Relaxed structures: SeO2

In SeO2, every Se atom was replaced by S or Te. Each began in the structure of SeO2, and the atoms and the lattice relaxed within its symmetry.

SeO2 (Cc), unstable to distortion according to a learned potential, relaxed in HSE06+D3 (VASP):
{"group": "Cc", "cell": {"a": 7.992, "b": 13.58, "c": 4.295, "beta": 119.89}, "sites": [["O", "4a", 0.0232, 0.0596, 0.7244], ["O", "4a", 0.1071, 0.3909, 0.2056], ["O", "4a", 0.2421, 0.1493, 0.3548], ["O", "4a", 0.4788, 0.259, 0.2344], ["Se", "4a", 0.4481, 0.1337, 0.2942], ["Se", "4a", 0.4983, 0.3705, 0.4997]]}

SeO2 (Cc), unstable to distortion according to a learned potential, relaxed in rev-vdW-DF2 (VASP) (doubtful: it relaxed to a cell whose proportions differ from the given one's by over 8%):
{"group": "Cc", "cell": {"a": 7.895, "b": 13.798, "c": 3.97, "beta": 118.83}, "sites": [["O", "4a", 0.0064, 0.0666, 0.6953], ["O", "4a", 0.1115, 0.3991, 0.2362], ["O", "4a", 0.2461, 0.1512, 0.3843], ["O", "4a", 0.4918, 0.2482, 0.2086], ["Se", "4a", 0.4495, 0.1245, 0.286], ["Se", "4a", 0.4924, 0.3596, 0.5027]]}

SeO2 (Cc), unstable to distortion according to a learned potential, relaxed in r2SCAN+D3(BJ) (VASP):
{"group": "Cc", "cell": {"a": 7.881, "b": 13.454, "c": 4.028, "beta": 118.96}, "sites": [["O", "4a", 0.011, 0.0655, 0.7016], ["O", "4a", 0.1053, 0.4013, 0.2303], ["O", "4a", 0.244, 0.1522, 0.3728], ["O", "4a", 0.4944, 0.2474, 0.2189], ["Se", "4a", 0.4477, 0.1226, 0.2905], ["Se", "4a", 0.4951, 0.3598, 0.499]]}

SeO2 (Cc), unstable to distortion according to a learned potential, relaxed in LDA (SIESTA):
{"group": "Cc", "cell": {"a": 7.575, "b": 12.093, "c": 3.943, "beta": 120.39}, "sites": [["O", "4a", 0.1381, 0.4057, 0.26], ["O", "4a", 0.2597, 0.1226, 0.409], ["O", "4a", 0.4829, 0.2563, 0.194], ["O", "4a", 0.4854, 0.4476, 0.1411], ["Se", "4a", 0.4588, 0.1156, 0.2644], ["Se", "4a", 0.4727, 0.3863, 0.5446]]}

SO2 (Cc), relaxed in HSE06+D3 (VASP):
{"group": "Cc", "cell": {"a": 8.518, "b": 14.903, "c": 4.207, "beta": 114.5}, "sites": [["O", "4a", 0.0359, 0.0792, 0.2957], ["O", "4a", 0.2975, 0.3777, 0.9371], ["O", "4a", 0.3994, 0.0893, 0.9681], ["O", "4a", 0.4951, 0.2113, 0.7082], ["S", "4a", 0.4784, 0.3769, 0.0282], ["S", "4a", 0.4961, 0.1178, 0.7806]]}

SO2 (Cc), relaxed in rev-vdW-DF2 (VASP):
{"group": "Cc", "cell": {"a": 8.181, "b": 14.452, "c": 4.069, "beta": 113.8}, "sites": [["O", "4a", 0.0445, 0.0787, 0.2861], ["O", "4a", 0.2904, 0.3785, 0.9352], ["O", "4a", 0.3911, 0.0883, 0.9817], ["O", "4a", 0.4961, 0.2128, 0.699], ["S", "4a", 0.482, 0.3744, 0.0287], ["S", "4a", 0.4983, 0.1151, 0.7873]]}

SO2 (Cc), relaxed in r2SCAN+D3(BJ) (VASP):
{"group": "Cc", "cell": {"a": 8.103, "b": 14.294, "c": 4.053, "beta": 113.94}, "sites": [["O", "4a", 0.0436, 0.0784, 0.2874], ["O", "4a", 0.2922, 0.3768, 0.9413], ["O", "4a", 0.3916, 0.0875, 0.9806], ["O", "4a", 0.4935, 0.2116, 0.692], ["S", "4a", 0.4834, 0.374, 0.0305], ["S", "4a", 0.4981, 0.1142, 0.786]]}

TeO2 (Ima2), relaxed in HSE06+D3 (VASP):
{"group": "Ima2", "cell": {"a": 6.864, "b": 13.077, "c": 4.475}, "sites": [["O", "4b", 0.25, 0.0147, 0.9353], ["O", "4b", 0.25, 0.2051, 0.0156], ["O", "8c", 0.0547, 0.6479, 0.1376], ["Te", "4b", 0.25, 0.1442, 0.633], ["Te", "4b", 0.25, 0.6263, 0.423]]}

TeO2 (Ima2), relaxed in rev-vdW-DF2 (VASP):
{"group": "Ima2", "cell": {"a": 6.944, "b": 13.097, "c": 4.279}, "sites": [["O", "4b", 0.25, 0.0128, 0.969], ["O", "4b", 0.25, 0.2027, 0.0353], ["O", "8c", 0.0568, 0.6458, 0.1131], ["Te", "4b", 0.25, 0.1411, 0.6201], ["Te", "4b", 0.25, 0.6301, 0.4315]]}

TeO2 (Ima2), relaxed in r2SCAN+D3(BJ) (VASP):
{"group": "Ima2", "cell": {"a": 6.857, "b": 12.958, "c": 4.395}, "sites": [["O", "4b", 0.25, 0.014, 0.9524], ["O", "4b", 0.25, 0.2045, 0.0179], ["O", "8c", 0.0561, 0.6469, 0.1287], ["Te", "4b", 0.25, 0.1419, 0.6253], ["Te", "4b", 0.25, 0.6288, 0.4292]]}
